Relaxed structures: ScIn2Al3N6

One point defect at a time was put into ScIn2Al3N6: Al vacancy; In vacancy. The perfect cell has 36 atoms. Its lattice was held, and the atoms relaxed.

A neutral Al vacancy in ScIn2Al3N6 (P31m), 36-atom cell, spin-polarized, relaxed in PBEsol (VASP):
35
Lattice="-4.9235 -2.8426 5.4355 -4.9235 2.8426 -5.4355 0 -5.6852 -5.4355" pbc="T T T"
N -6.504 -3.77 -8.969
N -3.343 -3.77 -8.969
N -4.924 -0.994 -8.997
Sc -4.924 -2.83 -8.142
N -4.924 -2.823 -5.981
Al -6.56 -3.726 -5.394
Al -3.287 -3.726 -5.394
Al -4.924 -0.956 -5.395
N -6.52 -3.735 -3.531
N -3.327 -3.735 -3.531
N -4.924 -0.97 -3.518
N -8.223 -0.939 -3.538
N -1.624 -0.939 -3.538
N -4.924 -6.692 -3.445
In -6.571 -5.673 -2.724
In -3.276 -5.673 -2.724
In -8.215 -2.848 -2.673
Sc -4.924 -2.828 -2.693
In -1.632 -2.848 -2.673
In -6.565 0.004 -2.663
In -3.282 0.004 -2.663
N -4.924 -3.246 -0.631
N -6.892 0.191 -0.583
N -2.955 0.191 -0.583
N -6.571 -5.691 -0.528
N -3.276 -5.691 -0.528
N -8.214 -2.851 -0.499
N -1.633 -2.851 -0.499
Al -4.924 -6.653 -0.007
Al -6.594 -3.834 0.042
Al -3.253 -3.834 0.042
Al -8.273 -0.96 0.042
Al -1.574 -0.96 0.042
Sc -4.924 -2.86 2.689
N -4.924 -2.855 4.861

A neutral In vacancy in ScIn2Al3N6 (P31m), 36-atom cell, spin-polarized, relaxed in PBEsol (VASP):
{"group": "R3", "cell": {"a": 9.847, "c": 16.306}, "sites": [["Al", "9b", 0.2183, 0.1094, 0.9987], ["Al", "9b", 0.2193, 0.7778, 0.002], ["Al", "9b", 0.2205, 0.7784, 0.3357], ["In", "3a", 0, 0, 0.5034], ["In", "3a", 0, 0, 0.8315], ["In", "9b", 0.0094, 0.3422, 0.835], ["N", "3a", 0, 0, 0.314], ["N", "3a", 0, 0, 0.6373], ["N", "3a", 0, 0, 0.9639], ["N", "9b", 0.0003, 0.667, 0.6326], ["N", "9b", 0.0011, 0.3336, 0.9683], ["N", "9b", 0.2157, 0.7787, 0.4509], ["N", "9b", 0.2171, 0.7749, 0.1171], ["N", "9b", 0.2177, 0.115, 0.113], ["Sc", "9b", 0.0011, 0.6722, 0.167]]}
